Computed properties of PtMn4 (I4/m)

PtMn4 was derived from PtNi4 (I4/m) by replacing Ni by Mn.

How was it computed?
Structure relaxed by r2SCAN in the program VASP. Relaxed separately: PBEsol (VASP), the machine-learned potential PET-OMat-S and MS-B86bl (VASP).

Computing times, on virtual CPUs of a shared Intel Xeon server
Method | k-points | One run
r2SCAN (VASP) | 11×11×11 | not given
PBEsol (VASP) | 11×11×11 | not given
TPSS (Quantum ESPRESSO) | 11×11×11 | 5 min on 12 CPUs
MS-B86bl (VASP) | 11×11×11 | not given
PET-OMat-S | n/a | under 1 s on 1 CPU
PBEsol+DMFT (w2dynamics) | 12×12×12 | not given
One run is the wall time to compute the 5-atom cell from scratch, at fixed geometry with those k-points, plus any analysis of its bands, orbitals and charges, which differs between methods. DMFT's k-points and times are for primitive cells, which can have fewer atoms, and one run covers its bands and all the iterations of its loop.

The properties listed below are for a state without spin. A further run found that under PBEsol a magnetic state lies lower, so the missing moment comes from the set-up and isn't that functional's prediction. Bulk PtMn4 (PtMn4) was computed without spin, since parallel spins gain little or nothing in it. At its relaxed geometry under PBEsol, an antiparallel start keeps its moments and ends about 20 meV per magnetic atom lower, so the moment, gap and stability given are not the ground state's. The formation energy's elemental references include antiferromagnetic fcc Mn. Optical values are for the mean permittivity over polarisations, from direct transitions, broadened by 0.1 eV or more, and lack excitons, local fields and phonons. They have a k-mesh of their own (20×20×20), which can leave them a few per cent off. Free electrons have Gaussian fillings of 0.2 eV here, and an assumed damping of 0.1 eV. In tests on known metals, the reflectance of orange or red light was typically 5 points off, but up to 30 in coloured ones such as copper and gold. In tests on known crystals, the index and extinction at 193 nm were typically 0.1 off, and at times 0.6. MS-B86bl is a meta-GGA “made simple”, meant for molecules on metals. The density of states is a broadened average over interpolated bands, and can be 20% or more from the value at the Fermi level itself.

Where are the atoms?
The crystal is tetragonal (I4/m). Its primitive cell in POSCAR format:
PtMn4
1.0
-2.8288 2.8288 -1.7935
2.8288 -2.8288 -1.7935
-2.8288 -2.8288 1.7935
Mn Pt
4 1
Direct
0.1863 0.4113 0.5976
0.8137 0.5887 0.4024
0.5887 0.1863 0.775
0.4113 0.8137 0.225
0 0 0

What does the calculation predict?
Property | r2SCAN | PBEsol | PET-OMat-S | MS-B86bl
Formation energy (eV/atom) | 0.392 | −0.050 | −0.132 | 0.136
Volume per atom (Å³) | 11.48 | 11.32 | 12.81 | 11.34
Reflectance at 589 nm (%) | 70.5 | 71.0 | n/a | n/a
Refractive index at 589 nm | 3.80 | 3.81 | n/a | n/a
Extinction coefficient at 193 nm | 2.35 | 2.38 | n/a | n/a
Bulk modulus (GPa) | n/a | n/a | 204 | n/a
Density of states within 0.4 eV of E_F (states/eV per atom) | 1.39 | 1.46 | n/a | 1.38

It has no band gap in r2SCAN, and the states at the Fermi level are mainly Mn d. In GPAW, PBEsol gives an extinction coefficient at 193 nm of 2.13 (while in VASP it gives 2.38). Dynamical mean-field theory (PBEsol+DMFT in w2dynamics; U = 6 eV and J = 0.76 eV on Mn d) describes the paramagnet at 600 K. Such results depend on U and J. The paramagnet is a metal whose quasiparticles are damped, so its mass enhancement is rough. It has a mass enhancement of 2.2 and unscreened d moments of up to 1.0 μB.

What is known of its stability?
At 0 K, PET-OMat-S finds no imaginary vibration in a supercell of 40 atoms. In r2SCAN it is unstable against its elements, as long as it has no moment.